Relaxed structures: NbMn2Al

Films of NbMn2Al with (110) faces were cut to different thicknesses. Each has the bulk's composition, and bare surfaces. The in-plane lattice was held at the bulk's, and all atoms relaxed.

The (110) surface of NbMn2Al (Fm-3m), 4.2 Å film, spin-polarized, relaxed in PBE (GPAW):
8
Lattice="4.241 0 0 0 5.9977 0 0 0 15.1205" pbc="T T F"
Al 2.121 2.999 6.31
Nb 2.121 0 6.426
Mn 0 1.624 6.683
Mn 0 4.374 6.683
Mn 2.121 1.375 8.437
Mn 2.121 4.622 8.437
Nb 0 2.999 8.694
Al 0 0 8.811

The (110) surface of NbMn2Al (Fm-3m), 6.4 Å film, spin-polarized, relaxed in PBE (GPAW):
12
Lattice="4.241 0 0 0 5.9977 0 0 0 17.2411" pbc="T T F"
Al 2.121 2.999 6.436
Nb 2.121 0 6.493
Mn 0 1.496 6.532
Mn 0 4.501 6.532
Al 0 0 8.621
Mn 2.121 1.462 8.621
Nb 0 2.999 8.621
Mn 2.121 4.536 8.621
Nb 2.121 0 10.748
Mn 0 1.496 10.709
Mn 0 4.501 10.709
Al 2.121 2.999 10.805

The (110) surface of NbMn2Al (Fm-3m), 8.5 Å film, spin-polarized, relaxed in PBE (GPAW):
16
Lattice="4.241 0 0 0 5.9977 0 0 0 19.3616" pbc="T T F"
Al 2.121 2.999 6.433
Nb 2.121 0 6.499
Mn 0 1.484 6.553
Mn 0 4.514 6.553
Mn 2.121 1.473 8.57
Nb 0 2.999 8.622
Mn 2.121 4.525 8.57
Al 0 0 8.675
Nb 2.121 0 10.74
Al 2.121 2.999 10.687
Mn 0 1.526 10.792
Mn 0 4.472 10.792
Mn 2.121 1.515 12.809
Mn 2.121 4.482 12.809
Al 0 0 12.928
Nb 0 2.999 12.862
